Relaxed structures: Ti4NbMo3C4

One point defect at a time was put into Ti4NbMo3C4: C vacancy (next to 2 Mo, 1 Nb and 3 Ti); Nb-on-Ti antisite (site 2 of 2); Nb-on-Mo antisite. The perfect cell has 24 atoms. Its lattice was held, and the atoms relaxed.

Ti4NbMo3C4 (R3m), relaxed in PBEsol:
{"group": "R3m", "cell": {"a": 5.963, "c": 14.76}, "sites": [["C", "3a", 0, 0, 0.8753], ["C", "9b", 0.1682, 0.3364, 0.7094], ["Mo", "9b", 0.004, 0.502, 0.6261], ["Nb", "3a", 0, 0, 0.6229], ["Ti", "3a", 0, 0, 0.1234], ["Ti", "9b", 0.1704, 0.3408, 0.4572]]}

A neutral C vacancy (next to 2 Mo, 1 Nb and 3 Ti) in Ti4NbMo3C4 (R3m), 24-atom cell, relaxed in r2SCAN:
23
Lattice="-5.9896 0 0 2.9948 -5.1871 0 0 3.4581 9.9637" pbc="T T T"
Mo -1.553 -4.304 0.636
Mo 1.553 -4.304 0.636
Mo 0 -1.708 0.589
Nb -2.995 -1.65 0.663
C 0 -0.086 1.878
Ti 0 -3.656 3.03
Ti -2.995 -3.629 3.144
Ti -4.511 -0.979 3.174
Ti -1.479 -0.979 3.174
C -4.469 0.816 4.351
C -1.521 0.816 4.351
Mo -1.622 -2.624 5.566
Mo 1.622 -2.624 5.566
Mo -2.995 0.113 5.602
Nb 0 -0.075 5.668
C -2.995 1.852 6.803
Ti 0 -1.685 8.106
Ti -2.995 -1.637 8.141
Ti -4.437 0.973 8.088
Ti -1.553 0.973 8.088
C -2.995 0.054 9.335
C -4.508 2.669 9.316
C -1.482 2.669 9.316

A neutral C vacancy (next to 2 Mo, 1 Nb and 3 Ti) in Ti4NbMo3C4 (R3m), 24-atom cell, relaxed in PBEsol:
23
Lattice="-5.9628 0 0 2.9814 -5.1639 0 0 3.4426 9.8401" pbc="T T T"
Mo -1.543 -4.299 0.621
Mo 1.543 -4.299 0.621
Mo 0 -1.706 0.589
Nb -2.981 -1.662 0.66
C 0 -0.078 1.861
Ti 0 -3.595 2.994
Ti -2.981 -3.585 3.1
Ti -4.487 -0.947 3.141
Ti -1.476 -0.947 3.141
C -4.455 0.834 4.297
C -1.508 0.834 4.297
Mo -1.592 -2.597 5.501
Mo 1.592 -2.597 5.501
Mo -2.981 0.111 5.523
Nb 0 -0.076 5.586
C -2.981 1.831 6.722
Ti -2.981 -1.657 8.024
Ti 0 -1.691 8.011
Ti -4.421 0.95 7.987
Ti -1.542 0.95 7.987
C -2.981 0.038 9.217
C -4.487 2.635 9.207
C -1.476 2.635 9.207

A neutral Nb-on-Ti antisite (site 2 of 2) in Ti4NbMo3C4 (R3m), 24-atom cell, relaxed in r2SCAN:
24
Lattice="-5.9896 0 0 2.9948 -5.1871 0 0 3.4581 9.9637" pbc="T T T"
Mo -1.474 -4.374 0.635
Mo 1.502 -4.325 0.572
Mo 0.056 -1.724 0.635
Nb -2.936 -1.763 0.652
C -0.027 0.016 1.862
Ti -3.041 -3.473 3.116
Ti -4.571 -0.819 3.139
Ti -1.507 -0.817 3.116
Ti -0.063 -3.422 3.158
C -0.056 -1.724 4.342
C -4.524 0.91 4.342
C -1.56 0.901 4.32
Mo -1.489 -2.598 5.617
Mo 1.475 -2.551 5.571
Mo -3.043 -0.002 5.571
Nb -0.053 0.031 5.609
C -2.992 1.728 6.833
Ti 0.036 -1.791 8.122
Nb -1.457 0.841 8.069
Ti -4.42 0.865 8.122
Ti -2.936 -1.763 8.158
C -2.955 -0.048 9.333
C -4.456 2.573 9.339
C -1.436 2.583 9.333

A neutral Nb-on-Ti antisite (site 2 of 2) in Ti4NbMo3C4 (R3m), 24-atom cell, relaxed in PBEsol:
24
Lattice="-5.9628 0 0 2.9814 -5.1639 0 0 3.4426 9.8401" pbc="T T T"
Mo -1.483 -4.345 0.618
Mo 1.501 -4.309 0.575
Mo 0.04 -1.708 0.618
Nb -2.943 -1.744 0.651
C -0.022 0.013 1.842
Ti -3.013 -3.462 3.085
Ti -0.043 -3.418 3.098
Ti -4.536 -0.824 3.097
Ti -1.489 -0.823 3.085
C -0.038 -1.723 4.289
C -4.49 0.894 4.289
C -1.536 0.887 4.274
Mo -1.481 -2.588 5.536
Mo 1.468 -2.56 5.503
Mo -3.012 0.009 5.503
Nb -0.034 0.02 5.547
C -2.981 1.721 6.75
Ti 0.023 -1.775 8.02
Ti -2.941 -1.745 8.034
Nb -1.461 0.844 7.982
Ti -4.415 0.867 8.02
C -2.958 -0.037 9.222
C -4.449 2.569 9.22
C -1.447 2.581 9.222

A neutral Nb-on-Mo antisite in Ti4NbMo3C4 (R3m), 24-atom cell, relaxed in r2SCAN:
24
Lattice="-5.9896 0 0 2.9948 -5.1871 0 0 3.4581 9.9637" pbc="T T T"
Mo -1.526 -4.36 0.612
Mo 1.526 -4.36 0.612
Nb 0 -1.783 0.61
Nb -2.995 -1.736 0.647
C 0 -0.001 1.886
Ti -2.995 -3.481 3.122
Ti -4.527 -0.83 3.145
Ti -1.463 -0.83 3.145
Ti 0 -3.475 3.172
C 0 -1.74 4.338
C -4.481 0.888 4.347
C -1.508 0.888 4.347
Mo -1.48 -2.589 5.589
Mo 1.48 -2.589 5.589
Mo -2.995 0.016 5.598
Nb 0 0.017 5.632
C -2.995 1.746 6.838
Ti 0 -1.752 8.107
Ti -2.995 -1.732 8.127
Ti -4.445 0.889 8.093
Ti -1.545 0.889 8.093
C -2.995 -0.032 9.318
C -4.5 2.604 9.3
C -1.49 2.604 9.3

A neutral Nb-on-Mo antisite in Ti4NbMo3C4 (R3m), 24-atom cell, relaxed in PBEsol:
24
Lattice="-5.9628 0 0 2.9814 -5.1639 0 0 3.4426 9.8401" pbc="T T T"
Mo -1.523 -4.342 0.601
Mo 1.523 -4.342 0.601
Nb 0 -1.771 0.605
Nb -2.981 -1.727 0.642
C 0 0.002 1.863
Ti -2.981 -3.463 3.088
Ti 0 -3.459 3.113
Ti -4.505 -0.828 3.109
Ti -1.458 -0.828 3.109
C 0 -1.73 4.289
C -4.464 0.881 4.297
C -1.499 0.881 4.297
Mo -1.47 -2.58 5.517
Mo 1.47 -2.58 5.517
Mo -2.981 0.025 5.524
Nb 0 0.016 5.569
C -2.981 1.737 6.755
Ti -2.981 -1.725 8.003
Ti 0 -1.742 8.007
Ti -4.428 0.883 7.996
Ti -1.535 0.883 7.996
C -2.981 -0.029 9.206
C -4.478 2.591 9.188
C -1.485 2.591 9.188
